Crystal record: CsNbCl3 (P63/mmc)

CsNbCl3 was derived from CsVCl3 (P63/mmc) by replacing V by Nb.

Method
We optimised the atoms and lattice with plane-wave PBEsol in Quantum ESPRESSO, keeping the symmetry. For comparison we relaxed it with the machine-learned potential MACE-MPA-0.

Computing times, on virtual CPUs of a shared AMD EPYC server
Method | k-points | One run
PBEsol (Quantum ESPRESSO) | 5×5×5 | 2 min on 4 CPUs
rSCAN (VASP) | 5×5×5 | not given
TASK (VASP) | 5×5×5 | not given
HSE06 (VASP) | 3×3×3 | not given
MACE-MPA-0 | n/a | under 1 s on 1 CPU
PBEsol+DMFT (w2dynamics) | 6×6×6 | not given
One run is the wall time to compute the 10-atom cell from scratch, at fixed geometry with those k-points, plus any analysis of its bands, orbitals and charges, which differs between methods. DMFT's k-points and times are for primitive cells, which can have fewer atoms, and one run covers its bands and all the iterations of its loop.

A machine-learned potential finds that this structure, once disturbed, distorts and gains at least 20 meV per atom. In a related crystal, the density of states at E_F still moved on a denser k-mesh. The density of states is a broadened average over interpolated bands, and can be 20% or more from the value at the Fermi level itself. A review of the runs doubts the density of states, as the k-mesh, or the interpolation on it, may be too coarse. A review of the runs doubts the density of states, as the k-points may have missed a band edge, or a crossing of bands.

Structure
data_CsNbCl3
_symmetry_space_group_name_H-M 'P63/mmc'
_symmetry_Int_Tables_number 194
_cell_length_a 7.677
_cell_length_b 7.677
_cell_length_c 5.193
_cell_angle_alpha 90
_cell_angle_beta 90
_cell_angle_gamma 120
loop_
_atom_site_label
_atom_site_fract_x
_atom_site_fract_y
_atom_site_fract_z
Cl1 0.1655 0.3311 0.25
Nb1 0 0 0
Cs1 0.6667 0.3333 0.25

Properties
Formation energy (eV/atom): PBEsol gives −1.479, MACE-MPA-0 gives −1.430
Volume per atom (Å³): PBEsol gives 26.51, MACE-MPA-0 gives 28.74
Bulk modulus (GPa): MACE-MPA-0 gives 15
Density of states at E_F (states/eV per atom): PBEsol gives 0.09

It has no band gap in PBEsol, and the states at the Fermi level are mainly Nb d. Dynamical mean-field theory (PBEsol+DMFT in w2dynamics; U = 3.1 eV and J = 0.48 eV on Nb d; a static U of 4 eV on Cl p) describes the paramagnet at 600 K. Such results depend on U and J, and some true Mott insulators stay metals. The paramagnet is a Fermi liquid. It has a mass enhancement of 1.4 and no large unscreened d moment.

Stability
At 0 K, MACE-MPA-0 finds it unstable, with imaginary vibration at the zone centre (down to 150i cm⁻¹).